Relaxed structures: Pt3Ni4

Films of Pt3Ni4 with (010) faces were cut to different thicknesses. Each has the bulk's composition, and bare surfaces. The in-plane lattice was held at the bulk's, and all atoms relaxed.

Pt3Ni4 (Immm), spin-polarized, relaxed in r2SCAN:
{"group": "Immm", "cell": {"a": 2.693, "b": 3.571, "c": 18.6}, "sites": [["Ni", "4i", 0, 0, 0.2829], ["Ni", "4i", 0, 0, 0.4267], ["Pt", "2a", 0, 0, 0], ["Pt", "4i", 0, 0, 0.1464]]}

Pt3Ni4 (Immm), spin-polarized, relaxed in PBEsol:
{"group": "Immm", "cell": {"a": 2.666, "b": 3.561, "c": 18.474}, "sites": [["Ni", "4i", 0, 0, 0.2832], ["Ni", "4i", 0, 0, 0.4268], ["Pt", "2a", 0, 0, 0], ["Pt", "4i", 0, 0, 0.1462]]}

The (010) surface of Pt3Ni4 (Immm), 3.6 Å film, spin-polarized, relaxed in r2SCAN:
14
Lattice="18.5998 0 0 0 2.6928 0 0 0 14.7847" pbc="T T F"
Pt 9.3 1.346 6.364
Ni 4.034 1.346 6.537
Ni 14.566 1.346 6.537
Pt 6.53 1.346 6.571
Pt 12.07 1.346 6.571
Ni 1.261 1.346 6.727
Ni 17.339 1.346 6.727
Ni 8.039 0 8.058
Ni 10.561 0 8.058
Pt 2.77 0 8.214
Ni 5.266 0 8.248
Ni 13.334 0 8.248
Pt 15.829 0 8.214
Pt 0 0 8.42

The (010) surface of Pt3Ni4 (Immm), 3.6 Å film, spin-polarized, relaxed in PBEsol:
14
Lattice="18.4743 0 0 0 2.6656 0 0 0 14.7847" pbc="T T F"
Pt 9.237 1.333 6.466
Ni 1.269 1.333 6.611
Ni 4.029 1.333 6.587
Pt 6.548 1.333 6.587
Pt 11.926 1.333 6.587
Ni 14.445 1.333 6.587
Ni 17.206 1.333 6.611
Pt 2.689 0 8.198
Ni 5.208 0 8.198
Ni 7.969 0 8.173
Ni 10.506 0 8.173
Ni 13.266 0 8.198
Pt 15.785 0 8.198
Pt 0 0 8.319

The (010) surface of Pt3Ni4 (Immm), 5.4 Å film, spin-polarized, relaxed in r2SCAN:
21
Lattice="18.5998 0 0 0 2.6928 0 0 0 16.5695" pbc="T T F"
Pt 6.612 1.346 6.528
Pt 9.3 1.346 6.523
Pt 11.988 1.346 6.528
Ni 1.358 1.346 6.601
Ni 4.098 1.346 6.635
Ni 14.502 1.346 6.635
Ni 17.242 1.346 6.601
Pt 0 0 8.285
Pt 2.738 0 8.285
Ni 5.328 0 8.285
Ni 7.963 0 8.285
Ni 10.637 0 8.285
Ni 13.272 0 8.285
Pt 15.862 0 8.285
Ni 4.098 1.346 9.935
Ni 14.502 1.346 9.935
Ni 1.358 1.346 9.969
Pt 6.612 1.346 10.042
Pt 9.3 1.346 10.046
Pt 11.988 1.346 10.042
Ni 17.242 1.346 9.969

The (010) surface of Pt3Ni4 (Immm), 5.4 Å film, spin-polarized, relaxed in PBEsol:
21
Lattice="18.4743 0 0 0 2.6656 0 0 0 16.5695" pbc="T T F"
Pt 6.567 1.333 6.528
Pt 9.237 1.333 6.522
Pt 11.907 1.333 6.528
Ni 1.353 1.333 6.6
Ni 4.056 1.333 6.621
Ni 14.419 1.333 6.621
Ni 17.122 1.333 6.6
Pt 0 0 8.285
Pt 2.725 0 8.285
Ni 5.294 0 8.285
Ni 7.912 0 8.285
Ni 10.562 0 8.285
Ni 13.18 0 8.285
Pt 15.75 0 8.285
Ni 4.056 1.333 9.949
Ni 14.419 1.333 9.949
Ni 1.353 1.333 9.969
Pt 6.567 1.333 10.041
Pt 9.237 1.333 10.047
Pt 11.907 1.333 10.041
Ni 17.122 1.333 9.969

The (010) surface of Pt3Ni4 (Immm), 7.1 Å film, spin-polarized, relaxed in r2SCAN:
28
Lattice="18.5998 0 0 0 2.6928 0 0 0 18.3542" pbc="T T F"
Ni 1.258 1.346 6.536
Pt 6.605 1.346 6.544
Pt 9.3 1.346 6.529
Pt 11.995 1.346 6.544
Ni 17.342 1.346 6.536
Ni 4.109 1.346 6.618
Ni 14.491 1.346 6.618
Pt 2.705 0 8.184
Pt 15.895 0 8.184
Ni 5.288 0 8.296
Ni 7.918 0 8.268
Ni 10.682 0 8.268
Ni 13.312 0 8.296
Pt 0 0 8.353
Pt 9.3 1.346 10.001
Ni 1.382 1.346 10.086
Ni 4.012 1.346 10.059
Ni 14.588 1.346 10.059
Ni 17.218 1.346 10.086
Pt 6.595 1.346 10.17
Pt 12.005 1.346 10.17
Ni 5.191 0 11.736
Ni 13.409 0 11.736
Pt 0 0 11.826
Pt 2.695 0 11.81
Ni 8.042 0 11.818
Ni 10.558 0 11.818
Pt 15.904 0 11.81

The (010) surface of Pt3Ni4 (Immm), 7.1 Å film, spin-polarized, relaxed in PBEsol:
28
Lattice="18.4743 0 0 0 2.6656 0 0 0 18.3542" pbc="T T F"
Ni 1.326 1.333 6.553
Ni 4.058 1.333 6.604
Pt 6.557 1.333 6.565
Pt 9.237 1.333 6.563
Pt 11.918 1.333 6.565
Ni 14.417 1.333 6.604
Ni 17.149 1.333 6.553
Pt 2.7 0 8.234
Pt 15.774 0 8.234
Pt 0 0 8.256
Ni 5.25 0 8.308
Ni 7.893 0 8.305
Ni 10.581 0 8.305
Ni 13.224 0 8.308
Ni 1.344 1.333 10.049
Ni 3.987 1.333 10.047
Ni 14.487 1.333 10.047
Ni 17.13 1.333 10.049
Pt 6.537 1.333 10.12
Pt 9.237 1.333 10.099
Pt 11.937 1.333 10.12
Pt 0 0 11.791
Pt 2.68 0 11.789
Ni 5.179 0 11.75
Ni 7.911 0 11.801
Ni 10.563 0 11.801
Ni 13.295 0 11.75
Pt 15.794 0 11.789

The (010) surface of Pt3Ni4 (Immm), 8.9 Å film, spin-polarized, relaxed in r2SCAN:
35
Lattice="18.5998 0 0 0 2.6928 0 0 0 20.139" pbc="T T F"
Pt 6.612 1.346 6.512
Pt 9.3 1.346 6.517
Pt 11.988 1.346 6.512
Ni 1.236 1.346 6.583
Ni 4.133 1.346 6.59
Ni 14.467 1.346 6.59
Ni 17.363 1.346 6.583
Pt 2.726 0 8.175
Pt 15.874 0 8.175
Ni 5.292 0 8.276
Ni 7.965 0 8.252
Ni 10.635 0 8.252
Ni 13.308 0 8.276
Pt 0 0 8.414
Ni 1.478 1.346 10.069
Ni 4.035 1.346 10.069
Pt 6.584 1.346 10.069
Pt 9.3 1.346 10.069
Pt 12.016 1.346 10.069
Ni 14.564 1.346 10.069
Ni 17.122 1.346 10.069
Pt 0 0 11.725
Ni 5.292 0 11.863
Ni 7.965 0 11.887
Ni 10.635 0 11.887
Ni 13.308 0 11.863
Pt 2.726 0 11.963
Pt 15.874 0 11.963
Ni 4.133 1.346 13.548
Ni 14.467 1.346 13.548
Ni 1.236 1.346 13.556
Pt 6.612 1.346 13.627
Pt 9.3 1.346 13.622
Pt 11.988 1.346 13.627
Ni 17.363 1.346 13.556

The (010) surface of Pt3Ni4 (Immm), 8.9 Å film, spin-polarized, relaxed in PBEsol:
35
Lattice="18.4743 0 0 0 2.6656 0 0 0 20.139" pbc="T T F"
Pt 6.554 1.333 6.538
Pt 9.237 1.333 6.522
Pt 11.92 1.333 6.538
Ni 1.314 1.333 6.593
Ni 4.05 1.333 6.603
Ni 14.424 1.333 6.603
Ni 17.16 1.333 6.593
Pt 0 0 8.307
Pt 2.711 0 8.253
Ni 5.254 0 8.285
Ni 7.903 0 8.266
Ni 10.572 0 8.266
Ni 13.22 0 8.285
Pt 15.764 0 8.253
Ni 1.381 1.333 10.069
Ni 4.007 1.333 10.069
Pt 6.55 1.333 10.069
Pt 9.237 1.333 10.069
Pt 11.924 1.333 10.069
Ni 14.467 1.333 10.069
Ni 17.093 1.333 10.069
Pt 0 0 11.832
Pt 2.711 0 11.886
Ni 5.254 0 11.854
Ni 7.903 0 11.873
Ni 10.572 0 11.873
Ni 13.22 0 11.854
Pt 15.764 0 11.886
Ni 1.314 1.333 13.546
Ni 4.05 1.333 13.536
Ni 14.424 1.333 13.536
Ni 17.16 1.333 13.546
Pt 6.554 1.333 13.6
Pt 9.237 1.333 13.617
Pt 11.92 1.333 13.6
